Relaxed structures: FeCl4

One point defect at a time was put into FeCl4: Fe-on-Cl antisite (1-fold site); Fe interstitial. The perfect cell has 30 atoms. Its lattice was held, and the atoms relaxed.

FeCl4 (Cmmm), spin-polarized, relaxed in r2SCAN+rVV10:
{"group": "Cmmm", "cell": {"a": 7.572, "b": 8.574, "c": 3.47}, "sites": [["Cl", "4g", 0.2158, 0.5, 0], ["Cl", "4j", 0, 0.1939, 0.5], ["Fe", "2a", 0, 0, 0]]}

A neutral Fe-on-Cl antisite (1-fold site) in FeCl4 (Cmmm), 30-atom cell, spin-polarized, relaxed in r2SCAN+rVV10:
{"group": "Imm2", "cell": {"a": 8.574, "b": 20.823, "c": 7.572}, "sites": [["Cl", "2a", 0, 0, 0.3175], ["Cl", "2a", 0, 0, 0.7377], ["Cl", "2b", 0, 0.5, 0.6398], ["Cl", "4d", 0, 0.1665, 0.7399], ["Cl", "4d", 0, 0.1736, 0.3138], ["Cl", "4d", 0, 0.3223, 0.6511], ["Cl", "4d", 0, 0.4006, 0.3022], ["Cl", "8e", 0.1857, 0.2606, 0.0261], ["Cl", "8e", 0.1881, 0.4209, 0.9584], ["Cl", "8e", 0.1885, 0.0852, 0.031], ["Fe", "2a", 0, 0, 0.0291], ["Fe", "2b", 0, 0.5, 0.3563], ["Fe", "2b", 0, 0.5, 0.93], ["Fe", "4d", 0, 0.1717, 0.0264], ["Fe", "4d", 0, 0.3338, 0.9303]]}

A neutral Fe-on-Cl antisite (1-fold site) in FeCl4 (Cmmm), 30-atom cell, spin-polarized, relaxed in rVV10 (doubtful):
{"group": "Imm2", "cell": {"a": 8.304, "b": 20.54, "c": 7.63}, "sites": [["Cl", "2a", 0, 0, 0.257], ["Cl", "2a", 0, 0, 0.6777], ["Cl", "2b", 0, 0.5, 0.3782], ["Cl", "4d", 0, 0.1654, 0.256], ["Cl", "4d", 0, 0.1764, 0.6891], ["Cl", "4d", 0, 0.3233, 0.3324], ["Cl", "4d", 0, 0.3938, 0.7029], ["Cl", "8e", 0.187, 0.265, 0.9755], ["Cl", "8e", 0.1884, 0.081, 0.9663], ["Cl", "8e", 0.194, 0.419, 0.0471], ["Fe", "2a", 0, 0, 0.967], ["Fe", "2b", 0, 0.5, 0.0892], ["Fe", "2b", 0, 0.5, 0.6726], ["Fe", "4d", 0, 0.1713, 0.9723], ["Fe", "4d", 0, 0.338, 0.0487]]}

A neutral Fe interstitial in FeCl4 (Cmmm), 30-atom cell, spin-polarized, relaxed in r2SCAN+rVV10:
{"group": "P-1", "cell": {"a": 7.572, "b": 8.574, "c": 11.879, "alpha": 111.15, "beta": 108.59, "gamma": 90.0}, "sites": [["Cl", "2i", 0.0276, 0.3147, 0.1704], ["Cl", "2i", 0.0471, 0.2622, 0.6559], ["Cl", "2i", 0.112, 0.8832, 0.6708], ["Cl", "2i", 0.143, 0.8568, 0.1702], ["Cl", "2i", 0.2013, 0.4514, 0.0013], ["Cl", "2i", 0.2191, 0.4707, 0.504], ["Cl", "2i", 0.2666, 0.0612, 0], ["Cl", "2i", 0.2852, 0.0329, 0.5043], ["Cl", "2i", 0.3896, 0.6182, 0.84], ["Cl", "2i", 0.3916, 0.6085, 0.3451], ["Cl", "2i", 0.4411, 0.2145, 0.3269], ["Cl", "2i", 0.4485, 0.2215, 0.841], ["Fe", "1b", 0, 0, 0.5], ["Fe", "1e", 0.5, 0.5, 0], ["Fe", "1h", 0.5, 0.5, 0.5], ["Fe", "2i", 0.1389, 0.1404, 0.8243], ["Fe", "2i", 0.3136, 0.3196, 0.1737]]}

A neutral Fe interstitial in FeCl4 (Cmmm), 30-atom cell, spin-polarized, relaxed in rVV10 (doubtful):
{"group": "P-1", "cell": {"a": 7.63, "b": 8.304, "c": 11.716, "alpha": 110.75, "beta": 109.0, "gamma": 90.0}, "sites": [["Cl", "2i", 0.0556, 0.2746, 0.1553], ["Cl", "2i", 0.0767, 0.269, 0.6717], ["Cl", "2i", 0.0988, 0.8807, 0.1551], ["Cl", "2i", 0.1159, 0.894, 0.6644], ["Cl", "2i", 0.2089, 0.4705, 0.4888], ["Cl", "2i", 0.2488, 0.4258, 0.0002], ["Cl", "2i", 0.2798, 0.0182, 0.4886], ["Cl", "2i", 0.2946, 0.0518, 0.0001], ["Cl", "2i", 0.3537, 0.6449, 0.8285], ["Cl", "2i", 0.4047, 0.5969, 0.3282], ["Cl", "2i", 0.4509, 0.2296, 0.3353], ["Cl", "2i", 0.4747, 0.1839, 0.8284], ["Fe", "1a", 0, 0, 0], ["Fe", "1b", 0, 0, 0.5], ["Fe", "1h", 0.5, 0.5, 0.5], ["Fe", "2i", 0.193, 0.1612, 0.8304], ["Fe", "2i", 0.3625, 0.3306, 0.1694]]}
